Computed properties of AgAuSe (P63/mmc)

This crystal was derived from LiAuTe (P63/mmc; itself made from NaAuTe by substitution) by replacing Te by Se, then replacing Li by Ag.

Our DFT code relaxed the cell in PBEsol, with our DFT code's soft PAW datasets, plane waves to 420 eV, Gaussian smearing of 0.02 eV. A copy was also relaxed with the machine-learned potential PET-MAD-S 1.6 and r2SCAN (our DFT code).

Computing times, on virtual CPUs of a shared Intel Xeon (Granite Rapids) server
Method | k-points | One run
PBEsol (our DFT code) | 7×7×4 | 30 s on 1 CPU
r2SCAN (our DFT code) | 7×7×4 | 25 s on 1 CPU
PET-MAD-S 1.6 | n/a | under 1 s on 1 CPU
One run is the wall time to compute the 6-atom cell from scratch, at fixed geometry with those k-points, plus any analysis of its bands, orbitals and charges, which differs between methods.

A machine-learned potential finds that this structure, once disturbed, distorts and gains at least 190 meV per atom.

{"space_group": "P63/mmc (No. 194)", "abc_angstrom": [4.468, 4.468, 6.576], "angles": [90, 90, 120], "sites": [["Ag", "2a", 0, 0, 0], ["Se", "2d", 0.6667, 0.3333, 0.25], ["Au", "2c", 0.3333, 0.6667, 0.25]]}

At 0 K, PBEsol finds it unstable, with imaginary vibration at the zone centre (down to 44i cm⁻¹). In PBEsol it is unstable against its elements.

Property | Method and value
Formation energy (eV/atom) | PBEsol gives 0.152, PET-MAD-S 1.6 gives 0.090, r2SCAN gives 0.083
Volume per atom (Å³) | PBEsol gives 18.95, PET-MAD-S 1.6 gives 20.88, r2SCAN gives 20.46
Highest TO phonon at Γ (cm⁻¹) | PBEsol gives 94, PET-MAD-S 1.6 gives 116, r2SCAN gives 91

It has no band gap in PBEsol. PBEsol in the program GPAW has no result, as it relaxes the crystal to another structure. Local-orbital PBEsol in the program SIESTA has no result, as it relaxes the crystal to another structure.